Relaxed structures: SrCu2Sb2

Films of SrCu2Sb2 with (100) faces were cut to different thicknesses. Each has the bulk's composition, and bare surfaces. Indices refer to the conventional cell of the ordered crystal (P4/nmm). The in-plane lattice was held at the bulk's, and all atoms relaxed.

The (100) surface of SrCu2Sb2 (P4/nmm), 11.3 Å film, relaxed in r2SCAN:
25
Lattice="4.5658 0 0 0 10.7541 0 0 0 22.0398" pbc="T T F"
Sb 0 1.26 6.317
Sb 2.283 5.342 6.262
Cu 0 3.852 6.529
Sr 0 8.236 6.608
Cu 2.283 0.192 6.883
Sb 0 5.367 8.618
Cu 2.283 6.715 8.618
Cu 0 0.069 8.715
Sr 2.283 2.641 8.731
Sb 2.283 9.301 8.827
Cu 2.283 0.037 11.02
Sb 0 1.421 11.02
Cu 0 4.007 11.02
Sb 2.283 5.399 11.02
Sr 0 8.117 11.02
Sb 2.283 9.301 13.213
Cu 0 0.069 13.325
Sr 2.283 2.641 13.309
Sb 0 5.367 13.422
Cu 2.283 6.715 13.422
Cu 2.283 0.192 15.157
Sr 0 8.236 15.432
Cu 0 3.852 15.511
Sb 0 1.26 15.723
Sb 2.283 5.342 15.778

The (100) surface of SrCu2Sb2 (P4/nmm), 11.3 Å film, relaxed in PBEsol:
25
Lattice="4.5195 0 0 0 10.644 0 0 0 22.0398" pbc="T T F"
Sb 0 1.253 6.346
Sb 2.26 5.28 6.317
Cu 0 3.817 6.568
Sr 0 8.15 6.657
Cu 2.26 0.177 6.899
Cu 2.26 6.659 8.647
Cu 0 0.069 8.733
Sb 0 5.31 8.658
Sr 2.26 2.607 8.751
Sb 2.26 9.215 8.855
Cu 2.26 0.041 11.02
Sb 0 1.399 11.02
Cu 0 3.954 11.02
Sb 2.26 5.347 11.02
Sr 0 8.045 11.02
Sb 2.26 9.215 13.184
Cu 0 0.069 13.307
Sr 2.26 2.607 13.289
Sb 0 5.31 13.381
Cu 2.26 6.659 13.393
Cu 2.26 0.177 15.14
Sr 0 8.15 15.383
Cu 0 3.817 15.471
Sb 0 1.253 15.693
Sb 2.26 5.28 15.722
